Relaxed structures: Y2O3

The outermost plane of O on both faces of a (100) film of Y2O3 was replaced by S or Se. The film has 25 atoms in its cell. They relaxed, at the in-plane lattice that an earlier step gave it.

A (100) film of Y2O3, about 11 Å thick, relaxed in PBEsol:
25
Lattice="3.4709 0 0 0 8.558 0 0 0 23.1274" pbc="T T F"
O 0 2.181 6.426
Y 1.735 3.612 6.891
O 0 7.854 7.024
Y 1.735 0.561 7.233
O 0 4.747 7.637
O 1.735 2.493 8.759
Y 0 6.634 8.842
O 1.735 8.004 9.139
Y 0 3.532 9.796
O 1.735 5.206 9.834
Y 1.735 0.415 11.105
O 0 1.77 11.158
O 0 7.337 11.564
O 0 4.346 11.97
Y 1.735 5.701 12.022
O 1.735 0.91 13.293
Y 0 2.584 13.331
O 1.735 6.67 13.988
Y 0 8.04 14.286
O 1.735 3.623 14.368
O 0 1.368 15.491
Y 1.735 5.555 15.894
O 0 6.82 16.103
Y 1.735 2.504 16.236
O 0 3.935 16.701

A (100) film of Y2O3, about 11 Å thick, with S for the outermost O, relaxed in PBEsol:
25
Lattice="3.4709 0 0 0 8.558 0 0 0 23.2771" pbc="T T F"
S 0 2.156 5.759
Y 1.735 3.837 6.903
O 0 7.826 7.15
Y 1.735 0.53 7.254
O 0 4.81 7.745
O 1.735 2.545 8.693
Y 0 6.676 8.987
O 1.735 8.029 9.242
Y 0 3.528 9.825
O 1.735 5.191 9.916
Y 1.735 0.432 11.189
O 0 1.784 11.207
O 0 7.337 11.639
O 0 4.332 12.07
Y 1.735 5.683 12.088
O 1.735 0.925 13.361
Y 0 2.588 13.453
O 1.735 6.645 14.035
Y 0 7.998 14.29
O 1.735 3.571 14.584
O 0 1.306 15.533
Y 1.735 5.586 16.023
O 0 6.848 16.127
Y 1.735 2.279 16.374
S 0 3.96 17.518

A (100) film of Y2O3, about 11 Å thick, with Se for the outermost O, relaxed in PBEsol:
25
Lattice="3.4709 0 0 0 8.558 0 0 0 23.2771" pbc="T T F"
Se 0 2.156 5.549
Y 1.735 3.873 6.889
O 0 7.834 7.161
Y 1.735 0.533 7.254
O 0 4.821 7.749
O 1.735 2.55 8.665
Y 0 6.682 8.995
O 1.735 8.031 9.249
Y 0 3.528 9.814
O 1.735 5.184 9.917
Y 1.735 0.435 11.192
O 0 1.786 11.201
O 0 7.337 11.639
O 0 4.33 12.076
Y 1.735 5.681 12.085
O 1.735 0.932 13.36
Y 0 2.588 13.463
O 1.735 6.643 14.028
Y 0 7.992 14.282
O 1.735 3.566 14.612
O 0 1.295 15.529
Y 1.735 5.583 16.023
O 0 6.84 16.116
Y 1.735 2.243 16.388
Se 0 3.96 17.728
